Computed properties of In4HgSeTe2 (P2/m)

The starting structure is a calculated one from the Alexandria database (agm004821268).

How was it computed?
r2SCAN: meta-GGA DFT (VASP), gave the structure
PBEsol: plane-wave DFT (GPAW), relaxed for itself
PET-MAD-S 1.6: machine-learned potential, relaxed for itself

Computing times, on virtual CPUs of a shared AMD EPYC server
Method | k-points | One run
r2SCAN (VASP) | 6×9×5 | not given
r2SCAN (GPAW) | 6×9×5 | 7.8 min on 8 CPUs
PBEsol (GPAW) | 6×9×5 | 3.6 min on 8 CPUs
HSE06 (VASP) | 6×10×6 | not given
PET-MAD-S 1.6 | n/a | under 1 s on 1 CPU
One run is the wall time to compute the 8-atom cell from scratch, at fixed geometry with those k-points, plus any analysis of its bands, orbitals and charges, which differs between methods. HSE06 (VASP) takes its exact exchange from every second k-point along each axis.

The density of states is a broadened average over interpolated bands, and can be 20% or more from the value at the Fermi level itself.

Where are the atoms?
data_In4HgSeTe2
_symmetry_space_group_name_H-M 'P2/m'
_symmetry_Int_Tables_number 10
_cell_length_a 7.249
_cell_length_b 4.36
_cell_length_c 7.63
_cell_angle_alpha 90
_cell_angle_beta 109.34
_cell_angle_gamma 90
loop_
_atom_site_label
_atom_site_fract_x
_atom_site_fract_y
_atom_site_fract_z
Se1 0 0.5 0.5
In1 0.2302 0 0.7442
In2 0.2297 0.5 0.2494
Te1 0.5 0.5 0
Te2 0.5 0 0.5
Hg1 0 0 0

What is known of its stability?
At 0 K, PET-MAD-S 1.6 finds no imaginary vibration in a supercell of 16 atoms.

What does the calculation predict?
Property | Method and value
Formation energy (eV/atom) | r2SCAN gives −0.339, PBEsol gives −0.254, PET-MAD-S 1.6 gives −0.342
Volume per atom (Å³) | r2SCAN gives 28.44, PBEsol gives 27.11, PET-MAD-S 1.6 gives 28.22
Bulk modulus (GPa) | PET-MAD-S 1.6 gives 38
Density of states within 0.4 eV of E_F (states/eV per atom) | r2SCAN gives 0.36, PBEsol gives 0.38

It has no band gap in r2SCAN. It has none in HSE06 either.